Relaxed structures: FeSi

A uniaxial stress strained FeSi along [111]. Positive strain is tensile. The atoms and the rest of the lattice relaxed, so that the only stress is the imposed one.

FeSi (P213), -1.6% uniaxial strain along [111], relaxed in PBEsol (VASP):
{"group": "R3", "cell": {"a": 6.254, "c": 7.509}, "sites": [["Fe", "3a", 0, 0, 0.1385], ["Fe", "9b", 0.0166, 0.758, 0.621], ["Si", "3a", 0, 0, 0.8409], ["Si", "9b", 0.1053, 0.3935, 0.0525]]}

FeSi (P213), -1.6% uniaxial strain along [111], relaxed in r2SCAN (VASP):
{"group": "R3", "cell": {"a": 6.25, "c": 7.507}, "sites": [["Fe", "3a", 0, 0, 0.1382], ["Fe", "9b", 0.0162, 0.758, 0.6211], ["Si", "3a", 0, 0, 0.8411], ["Si", "9b", 0.1052, 0.3936, 0.0525]]}

FeSi (P213), -0.8% uniaxial strain along [111], relaxed in PBEsol (VASP):
{"group": "R3", "cell": {"a": 6.242, "c": 7.57}, "sites": [["Fe", "3a", 0, 0, 0.1379], ["Fe", "9b", 0.0165, 0.7581, 0.621], ["Si", "3a", 0, 0, 0.841], ["Si", "9b", 0.1056, 0.3938, 0.0527]]}

FeSi (P213), -0.8% uniaxial strain along [111], relaxed in r2SCAN (VASP):
{"group": "R3", "cell": {"a": 6.239, "c": 7.568}, "sites": [["Fe", "3a", 0, 0, 0.1376], ["Fe", "9b", 0.0161, 0.758, 0.6211], ["Si", "3a", 0, 0, 0.8411], ["Si", "9b", 0.1056, 0.3939, 0.0527]]}

FeSi (P213), +0.8% uniaxial strain along [111], relaxed in PBEsol (VASP):
{"group": "R3", "cell": {"a": 6.22, "c": 7.692}, "sites": [["Fe", "3a", 0, 0, 0.8633], ["Fe", "9b", 0.0916, 0.6829, 0.0458], ["Si", "3a", 0, 0, 0.1589], ["Si", "9b", 0.0453, 0.2724, 0.6135]]}

FeSi (P213), +0.8% uniaxial strain along [111], relaxed in r2SCAN (VASP):
{"group": "R3", "cell": {"a": 6.219, "c": 7.69}, "sites": [["Fe", "3a", 0, 0, 0.8636], ["Fe", "9b", 0.0913, 0.6825, 0.0457], ["Si", "3a", 0, 0, 0.1588], ["Si", "9b", 0.0452, 0.2723, 0.6135]]}

FeSi (P213), +1.6% uniaxial strain along [111], relaxed in PBEsol (VASP):
{"group": "R3", "cell": {"a": 6.209, "c": 7.754}, "sites": [["Fe", "3a", 0, 0, 0.8638], ["Fe", "9b", 0.0917, 0.6828, 0.0459], ["Si", "3a", 0, 0, 0.1589], ["Si", "9b", 0.0454, 0.2722, 0.6132]]}

FeSi (P213), +1.6% uniaxial strain along [111], relaxed in PBE (GPAW):
{"group": "R3", "cell": {"a": 6.292, "c": 7.856}, "sites": [["Fe", "3a", 0, 0, 0.8647], ["Fe", "9b", 0.0911, 0.6817, 0.0456], ["Si", "3a", 0, 0, 0.1592], ["Si", "9b", 0.0458, 0.2724, 0.6131]]}

FeSi (P213), +1.6% uniaxial strain along [111], relaxed in r2SCAN (VASP):
{"group": "R3", "cell": {"a": 6.209, "c": 7.751}, "sites": [["Fe", "3a", 0, 0, 0.8642], ["Fe", "9b", 0.0913, 0.6824, 0.0458], ["Si", "3a", 0, 0, 0.1588], ["Si", "9b", 0.0453, 0.2721, 0.6133]]}

FeSi (P213), +1.6% uniaxial strain along [111], other dimensions held, relaxed in PBEsol (VASP):
{"group": "R3", "cell": {"a": 6.231, "c": 7.754}, "sites": [["Fe", "3a", 0, 0, 0.864], ["Fe", "9b", 0.0914, 0.6823, 0.0457], ["Si", "3a", 0, 0, 0.159], ["Si", "9b", 0.0456, 0.2724, 0.6133]]}

FeSi (P213), +1.6% uniaxial strain along [111], other dimensions held, relaxed in r2SCAN (VASP):
{"group": "R3", "cell": {"a": 6.229, "c": 7.751}, "sites": [["Fe", "3a", 0, 0, 0.8643], ["Fe", "9b", 0.0911, 0.682, 0.0456], ["Si", "3a", 0, 0, 0.1589], ["Si", "9b", 0.0455, 0.2723, 0.6133]]}
